Relaxed structures: Nb2Co2SiGe

A uniaxial stress strained Nb2Co2SiGe along [001]. Positive strain is tensile. The atoms and the rest of the lattice relaxed, so that the only stress is the imposed one.

Nb2Co2SiGe (P-4m2), relaxed in MS-PBEl (VASP):
{"group": "P-4m2", "cell": {"a": 3.977, "c": 5.624}, "sites": [["Co", "2g", 0, 0.5, 0.7456], ["Ge", "1b", 0.5, 0.5, 0], ["Nb", "1a", 0, 0, 0], ["Nb", "1c", 0.5, 0.5, 0.5], ["Si", "1d", 0, 0, 0.5]]}

Nb2Co2SiGe (P-4m2), -2.4% uniaxial strain along [001], relaxed in HSE06 (VASP):
{"group": "P-4m2", "cell": {"a": 3.985, "c": 5.466}, "sites": [["Co", "2g", 0, 0.5, 0.7453], ["Ge", "1b", 0.5, 0.5, 0], ["Nb", "1a", 0, 0, 0], ["Nb", "1c", 0.5, 0.5, 0.5], ["Si", "1d", 0, 0, 0.5]]}

Nb2Co2SiGe (P-4m2), -2.4% uniaxial strain along [001], relaxed in PBEsol (Quantum ESPRESSO):
{"group": "P-4m2", "cell": {"a": 3.989, "c": 5.474}, "sites": [["Co", "2g", 0, 0.5, 0.7454], ["Ge", "1b", 0.5, 0.5, 0], ["Nb", "1a", 0, 0, 0], ["Nb", "1c", 0.5, 0.5, 0.5], ["Si", "1d", 0, 0, 0.5]]}

Nb2Co2SiGe (P-4m2), -2.4% uniaxial strain along [001], relaxed in r2SCAN (VASP):
{"group": "P-4m2", "cell": {"a": 4.007, "c": 5.499}, "sites": [["Co", "2g", 0, 0.5, 0.7452], ["Ge", "1b", 0.5, 0.5, 0], ["Nb", "1a", 0, 0, 0], ["Nb", "1c", 0.5, 0.5, 0.5], ["Si", "1d", 0, 0, 0.5]]}

Nb2Co2SiGe (P-4m2), -2.4% uniaxial strain along [001], relaxed in MS-PBEl (VASP):
{"group": "P-4m2", "cell": {"a": 4.002, "c": 5.489}, "sites": [["Co", "2g", 0, 0.5, 0.7457], ["Ge", "1b", 0.5, 0.5, 0], ["Nb", "1a", 0, 0, 0], ["Nb", "1c", 0.5, 0.5, 0.5], ["Si", "1d", 0, 0, 0.5]]}

Nb2Co2SiGe (P-4m2), -1.2% uniaxial strain along [001], relaxed in HSE06 (VASP):
{"group": "P-4m2", "cell": {"a": 3.972, "c": 5.533}, "sites": [["Co", "2g", 0, 0.5, 0.7452], ["Ge", "1b", 0.5, 0.5, 0], ["Nb", "1a", 0, 0, 0], ["Nb", "1c", 0.5, 0.5, 0.5], ["Si", "1d", 0, 0, 0.5]]}

Nb2Co2SiGe (P-4m2), -1.2% uniaxial strain along [001], relaxed in PBEsol (Quantum ESPRESSO):
{"group": "P-4m2", "cell": {"a": 3.976, "c": 5.541}, "sites": [["Co", "2g", 0, 0.5, 0.7453], ["Ge", "1b", 0.5, 0.5, 0], ["Nb", "1a", 0, 0, 0], ["Nb", "1c", 0.5, 0.5, 0.5], ["Si", "1d", 0, 0, 0.5]]}

Nb2Co2SiGe (P-4m2), -1.2% uniaxial strain along [001], relaxed in r2SCAN (VASP):
{"group": "P-4m2", "cell": {"a": 3.994, "c": 5.566}, "sites": [["Co", "2g", 0, 0.5, 0.7452], ["Ge", "1b", 0.5, 0.5, 0], ["Nb", "1a", 0, 0, 0], ["Nb", "1c", 0.5, 0.5, 0.5], ["Si", "1d", 0, 0, 0.5]]}

Nb2Co2SiGe (P-4m2), -1.2% uniaxial strain along [001], relaxed in MS-PBEl (VASP):
{"group": "P-4m2", "cell": {"a": 3.99, "c": 5.556}, "sites": [["Co", "2g", 0, 0.5, 0.7457], ["Ge", "1b", 0.5, 0.5, 0], ["Nb", "1a", 0, 0, 0], ["Nb", "1c", 0.5, 0.5, 0.5], ["Si", "1d", 0, 0, 0.5]]}

Nb2Co2SiGe (P-4m2), +1.2% uniaxial strain along [001], relaxed in HSE06 (VASP):
{"group": "P-4m2", "cell": {"a": 3.947, "c": 5.667}, "sites": [["Co", "2g", 0, 0.5, 0.7451], ["Ge", "1b", 0.5, 0.5, 0], ["Nb", "1a", 0, 0, 0], ["Nb", "1c", 0.5, 0.5, 0.5], ["Si", "1d", 0, 0, 0.5]]}

Nb2Co2SiGe (P-4m2), +1.2% uniaxial strain along [001], relaxed in PBEsol (Quantum ESPRESSO):
{"group": "P-4m2", "cell": {"a": 3.951, "c": 5.676}, "sites": [["Co", "2g", 0, 0.5, 0.7453], ["Ge", "1b", 0.5, 0.5, 0], ["Nb", "1a", 0, 0, 0], ["Nb", "1c", 0.5, 0.5, 0.5], ["Si", "1d", 0, 0, 0.5]]}

Nb2Co2SiGe (P-4m2), +1.2% uniaxial strain along [001], relaxed in r2SCAN (VASP):
{"group": "P-4m2", "cell": {"a": 3.969, "c": 5.701}, "sites": [["Co", "2g", 0, 0.5, 0.7451], ["Ge", "1b", 0.5, 0.5, 0], ["Nb", "1a", 0, 0, 0], ["Nb", "1c", 0.5, 0.5, 0.5], ["Si", "1d", 0, 0, 0.5]]}

Nb2Co2SiGe (P-4m2), +1.2% uniaxial strain along [001], relaxed in MS-PBEl (VASP):
{"group": "P-4m2", "cell": {"a": 3.965, "c": 5.691}, "sites": [["Co", "2g", 0, 0.5, 0.7456], ["Ge", "1b", 0.5, 0.5, 0], ["Nb", "1a", 0, 0, 0], ["Nb", "1c", 0.5, 0.5, 0.5], ["Si", "1d", 0, 0, 0.5]]}

Nb2Co2SiGe (P-4m2), +2.4% uniaxial strain along [001], relaxed in HSE06 (VASP):
{"group": "P-4m2", "cell": {"a": 3.936, "c": 5.735}, "sites": [["Co", "2g", 0, 0.5, 0.7451], ["Ge", "1b", 0.5, 0.5, 0], ["Nb", "1a", 0, 0, 0], ["Nb", "1c", 0.5, 0.5, 0.5], ["Si", "1d", 0, 0, 0.5]]}

Nb2Co2SiGe (P-4m2), +2.4% uniaxial strain along [001], relaxed in PBEsol (Quantum ESPRESSO):
{"group": "P-4m2", "cell": {"a": 3.938, "c": 5.743}, "sites": [["Co", "2g", 0, 0.5, 0.7452], ["Ge", "1b", 0.5, 0.5, 0], ["Nb", "1a", 0, 0, 0], ["Nb", "1c", 0.5, 0.5, 0.5], ["Si", "1d", 0, 0, 0.5]]}

Nb2Co2SiGe (P-4m2), +2.4% uniaxial strain along [001], relaxed in r2SCAN (VASP):
{"group": "P-4m2", "cell": {"a": 3.957, "c": 5.769}, "sites": [["Co", "2g", 0, 0.5, 0.745], ["Ge", "1b", 0.5, 0.5, 0], ["Nb", "1a", 0, 0, 0], ["Nb", "1c", 0.5, 0.5, 0.5], ["Si", "1d", 0, 0, 0.5]]}

Nb2Co2SiGe (P-4m2), +2.4% uniaxial strain along [001], relaxed in MS-PBEl (VASP):
{"group": "P-4m2", "cell": {"a": 3.953, "c": 5.758}, "sites": [["Co", "2g", 0, 0.5, 0.7456], ["Ge", "1b", 0.5, 0.5, 0], ["Nb", "1a", 0, 0, 0], ["Nb", "1c", 0.5, 0.5, 0.5], ["Si", "1d", 0, 0, 0.5]]}

Nb2Co2SiGe (P-4m2), +2.4% uniaxial strain along [001], other dimensions held, relaxed in HSE06 (VASP):
{"group": "P-4m2", "cell": {"a": 3.96, "c": 5.735}, "sites": [["Co", "2g", 0, 0.5, 0.7452], ["Ge", "1b", 0.5, 0.5, 0], ["Nb", "1a", 0, 0, 0], ["Nb", "1c", 0.5, 0.5, 0.5], ["Si", "1d", 0, 0, 0.5]]}

Nb2Co2SiGe (P-4m2), +2.4% uniaxial strain along [001], other dimensions held, relaxed in PBEsol (Quantum ESPRESSO):
{"group": "P-4m2", "cell": {"a": 3.963, "c": 5.743}, "sites": [["Co", "2g", 0, 0.5, 0.7452], ["Ge", "1b", 0.5, 0.5, 0], ["Nb", "1a", 0, 0, 0], ["Nb", "1c", 0.5, 0.5, 0.5], ["Si", "1d", 0, 0, 0.5]]}

Nb2Co2SiGe (P-4m2), +2.4% uniaxial strain along [001], other dimensions held, relaxed in r2SCAN (VASP):
{"group": "P-4m2", "cell": {"a": 3.982, "c": 5.769}, "sites": [["Co", "2g", 0, 0.5, 0.745], ["Ge", "1b", 0.5, 0.5, 0], ["Nb", "1a", 0, 0, 0], ["Nb", "1c", 0.5, 0.5, 0.5], ["Si", "1d", 0, 0, 0.5]]}

Nb2Co2SiGe (P-4m2), +2.4% uniaxial strain along [001], other dimensions held, relaxed in MS-PBEl (VASP):
{"group": "P-4m2", "cell": {"a": 3.977, "c": 5.758}, "sites": [["Co", "2g", 0, 0.5, 0.7456], ["Ge", "1b", 0.5, 0.5, 0], ["Nb", "1a", 0, 0, 0], ["Nb", "1c", 0.5, 0.5, 0.5], ["Si", "1d", 0, 0, 0.5]]}
